Relaxed structures: Ag2Cu3

The outermost plane of Ag on both faces of a (101) film of Ag2Cu3 was replaced by Ti, In or Ir. The film has 15 atoms in its cell. They relaxed, at the in-plane lattice that an earlier step gave it.

A (101) film of Ag2Cu3, about 8 Å thick, relaxed in PBEsol (our DFT code):
15
Lattice="2.783 0 0 -1.3915 8.8176 0 0 0 20.7771" pbc="T T F"
Cu 1.392 1.138 6.808
Ag 1.392 5.34 7.141
Cu 1.392 8.169 7.686
Ag 0 2.981 8.014
Cu 0 6.62 8.928
Cu 1.392 0.816 9.21
Ag 1.392 4.649 9.938
Cu 1.392 7.939 10.389
Ag 0 2.412 10.839
Cu 0 6.245 11.567
Cu 1.392 0.441 11.849
Ag 1.392 4.08 12.763
Cu 1.392 7.709 13.091
Ag 0 1.722 13.636
Cu 0 5.924 13.969

A (101) film of Ag2Cu3, about 8 Å thick, relaxed in SG4 (VASP):
15
Lattice="2.783 0 0 -1.3915 8.8176 0 0 0 20.7771" pbc="T T F"
Cu 1.392 1.152 6.785
Ag 1.392 5.337 7.129
Cu 1.392 8.168 7.664
Ag 0 2.982 8.023
Cu 0 6.62 8.921
Cu 1.392 0.818 9.198
Ag 1.392 4.65 9.936
Cu 1.392 7.939 10.389
Ag 0 2.411 10.841
Cu 0 6.243 11.579
Cu 1.392 0.442 11.856
Ag 1.392 4.079 12.754
Cu 1.392 7.71 13.113
Ag 0 1.724 13.648
Cu 0 5.909 13.992

A (101) film of Ag2Cu3, about 8 Å thick, with Ti for the outermost Ag, spin-polarized, relaxed in PBEsol (our DFT code):
15
Lattice="2.783 0 0 -1.3915 8.8176 0 0 0 20.1608" pbc="T T F"
Cu 1.392 1.117 6.48
Ti 1.392 5.339 6.914
Cu 1.392 8.107 7.306
Ag 0 2.98 7.648
Cu 0 6.623 8.624
Cu 1.392 0.78 8.873
Ag 1.392 4.648 9.633
Cu 1.392 7.939 10.08
Ag 0 2.413 10.527
Cu 0 6.281 11.288
Cu 1.392 0.439 11.537
Ag 1.392 4.081 12.513
Cu 1.392 7.772 12.855
Ti 0 1.722 13.247
Cu 0 5.944 13.681

A (101) film of Ag2Cu3, about 8 Å thick, with In for the outermost Ag, relaxed in PBEsol (our DFT code):
15
Lattice="2.783 0 0 -1.3915 8.8176 0 0 0 20.1608" pbc="T T F"
Cu 1.392 1.123 6.49
In 1.392 5.342 6.596
Cu 1.392 8.19 7.418
Ag 0 2.947 7.713
Cu 0 6.61 8.606
Cu 1.392 0.835 8.909
Ag 1.392 4.643 9.605
Cu 1.392 7.939 10.08
Ag 0 2.418 10.556
Cu 0 6.226 11.252
Cu 1.392 0.451 11.555
Ag 1.392 4.114 12.448
Cu 1.392 7.689 12.743
In 0 1.719 13.565
Cu 0 5.939 13.671

A (101) film of Ag2Cu3, about 8 Å thick, with Ir for the outermost Ag, relaxed in PBEsol (our DFT code):
15
Lattice="2.783 0 0 -1.3915 8.8176 0 0 0 20.1608" pbc="T T F"
Cu 1.392 1.114 6.459
Ir 1.392 5.381 7.009
Cu 1.392 8.03 7.164
Ag 0 3.036 7.642
Cu 0 6.655 8.646
Cu 1.392 0.716 8.791
Ag 1.392 4.69 9.73
Cu 1.392 7.939 10.08
Ag 0 2.371 10.431
Cu 0 6.345 11.37
Cu 1.392 0.406 11.515
Ag 1.392 4.025 12.518
Cu 1.392 7.848 12.997
Ir 0 1.68 13.152
Cu 0 5.947 13.702

A (101) film of Ag2Cu3, about 8 Å thick, with Ir for the outermost Ag, relaxed in SG4 (VASP):
15
Lattice="2.783 0 0 -1.3915 8.8176 0 0 0 20.1608" pbc="T T F"
Cu 1.392 1.126 6.433
Ir 1.392 5.374 6.999
Cu 1.392 8.029 7.144
Ag 0 3.034 7.655
Cu 0 6.656 8.637
Cu 1.392 0.723 8.778
Ag 1.392 4.692 9.721
Cu 1.392 7.939 10.08
Ag 0 2.369 10.44
Cu 0 6.338 11.382
Cu 1.392 0.405 11.524
Ag 1.392 4.027 12.506
Cu 1.392 7.85 13.017
Ir 0 1.687 13.162
Cu 0 5.935 13.728
